Relaxed structures: Ta3Ni2

In Ta3Ni2, a fraction x of the Ni atoms was replaced by Pt. Every composition used one cell of 10 atoms with 4 of these sites, and the atoms and the lattice relaxed.

Ta3Ni2 (started in I4/mmm), relaxed in HSE06:
{"group": "Fmmm", "cell": {"a": 4.435, "b": 4.439, "c": 15.342}, "sites": [["Ni", "8i", 0, 0, 0.2061], ["Ta", "4a", 0, 0, 0], ["Ta", "8i", 0, 0, 0.378]]}

Ta6Ni3Pt (Amm2), relaxed in PBEsol (doubtful: it relaxed to a cell whose proportions differ from the given one's by over 8%):
{"group": "Amm2", "cell": {"a": 4.525, "b": 4.523, "c": 14.956}, "sites": [["Ni", "2a", 0, 0, 0.2013], ["Ni", "2b", 0.5, 0, 0.296], ["Ni", "2b", 0.5, 0, 0.7011], ["Pt", "2a", 0, 0, 0.7941], ["Ta", "2a", 0, 0, 0.0031], ["Ta", "2a", 0, 0, 0.3867], ["Ta", "2a", 0, 0, 0.6142], ["Ta", "2b", 0.5, 0, 0.1169], ["Ta", "2b", 0.5, 0, 0.5002], ["Ta", "2b", 0.5, 0, 0.8863]]}

Ta3NiPt (Fmm2), relaxed in r2SCAN:
{"group": "Fmm2", "cell": {"a": 4.582, "b": 4.584, "c": 15.239}, "sites": [["Ni", "4a", 0, 0, 0.1974], ["Pt", "4a", 0, 0, 0.7954], ["Ta", "4a", 0, 0, 0.0031], ["Ta", "4a", 0, 0, 0.3889], ["Ta", "4a", 0, 0, 0.6152]]}

Ta3NiPt (Fmm2), relaxed in PBEsol (doubtful: it relaxed to a cell whose proportions differ from the given one's by over 8%):
{"group": "Fmm2", "cell": {"a": 4.573, "b": 4.577, "c": 15.026}, "sites": [["Ni", "4a", 0, 0, 0.1979], ["Pt", "4a", 0, 0, 0.7952], ["Ta", "4a", 0, 0, 0.0031], ["Ta", "4a", 0, 0, 0.3898], ["Ta", "4a", 0, 0, 0.614]]}

Ta3NiPt (Fmm2), relaxed in HSE06:
{"group": "Fmm2", "cell": {"a": 4.555, "b": 4.56, "c": 15.41}, "sites": [["Ni", "4a", 0, 0, 0.1977], ["Pt", "4a", 0, 0, 0.7951], ["Ta", "4a", 0, 0, 0.003], ["Ta", "4a", 0, 0, 0.3877], ["Ta", "4a", 0, 0, 0.6165]]}

Ta3Pt2 (Fmmm), relaxed in r2SCAN:
{"group": "Fmmm", "cell": {"a": 4.723, "b": 4.725, "c": 15.196}, "sites": [["Pt", "8i", 0, 0, 0.304], ["Ta", "4b", 0, 0, 0.5], ["Ta", "8i", 0, 0, 0.1094]]}

Ta3Pt2 (started in Fmmm), relaxed in PBEsol (doubtful: it relaxed to a cell whose proportions differ from the given one's by over 8%):
{"group": "I4/mmm", "cell": {"a": 3.325, "c": 15.066}, "sites": [["Pt", "4e", 0, 0, 0.1969], ["Ta", "2a", 0, 0, 0], ["Ta", "4e", 0, 0, 0.3908]]}

Ta3Pt2 (Fmmm), relaxed in HSE06:
{"group": "Fmmm", "cell": {"a": 4.698, "b": 4.7, "c": 15.316}, "sites": [["Pt", "8i", 0, 0, 0.1963], ["Ta", "4a", 0, 0, 0], ["Ta", "8i", 0, 0, 0.39]]}
